Crystal record: In2Al5N4As3 (Cm)

This crystal was built from In2Ga5P4As3 (Cm; itself made from GaP by substitution) by replacing P by N, then replacing Ga by Al.

Method
We optimised the atoms and lattice with plane-wave r2SCAN in our DFT code, keeping the symmetry. For comparison we relaxed it with the hybrid HSE06 (our DFT code) and PBEsol (our DFT code).

Computing times, on virtual CPUs of a shared AMD EPYC server
Method | k-points | One run
r2SCAN (our DFT code) | 9×9×4 | 3.5 min on 1 CPU
PBEsol (our DFT code) | 9×9×4 | 2.2 min on 1 CPU
r2SCAN+SOC (our DFT code) | 9×9×4 | 5.8 min on 4 CPUs
OFR2 (VASP) | 9×9×4 | not given
HSE06 (our DFT code) | 9×9×4 | 93 s on 12 CPUs
One run is the wall time to compute the 14-atom cell from scratch, at fixed geometry with those k-points, plus any analysis of its bands, orbitals and charges, which differs between methods.

The hardness isn't simulated, but is estimated as 0.151 times the shear modulus, by Teter's empirical rule. In tests on known covalent crystals, that was typically within 20% of the measured hardness, and at times 50% off. It leaves out the hardening of real samples by alloying, dopants and other defects. HSE06 tends to make a metal's bands too wide and its moments too large, so a GGA is often nearer to measurement.

Structure
The crystal is monoclinic (Cm). Its primitive cell in POSCAR format:
In2Al5N4As3
1.0
0 -3.5462 0
-7.6961 1.7731 -0.0551
3.1824 0 -8.2144
N Al As In
4 5 3 2
Direct
0.3933 0.7866 0.5072
0.6011 0.2022 0.9803
0.282 0.5639 0.1283
0.7187 0.4373 0.3645
0.7187 0.4374 0.1433
0.4024 0.8049 0.297
0.1684 0.3368 0.4075
0.8414 0.6828 0.5264
0.2904 0.5808 0.9193
0.1555 0.311 0.6752
0.8586 0.7171 0.8146
0.0004 0.0007 0.2782
0.0278 0.0556 0.0086
0.5414 0.0828 0.6997

Properties
Property | r2SCAN | HSE06 | PBEsol
Formation energy (eV/atom) | −0.636 | −0.546 | −0.516
Volume per atom (Å³) | 16.06 | 15.99 | 15.98
Bulk modulus (GPa) | n/a | n/a | 110
Vickers hardness estimate (GPa) | n/a | n/a | 7.3

It has no band gap in r2SCAN. It has none in HSE06 either.

Stability
At 0 K, r2SCAN finds no imaginary vibration at the zone centre, though the machine-learned potential MACE-MPA-0 finds a vibration that is very soft or unstable.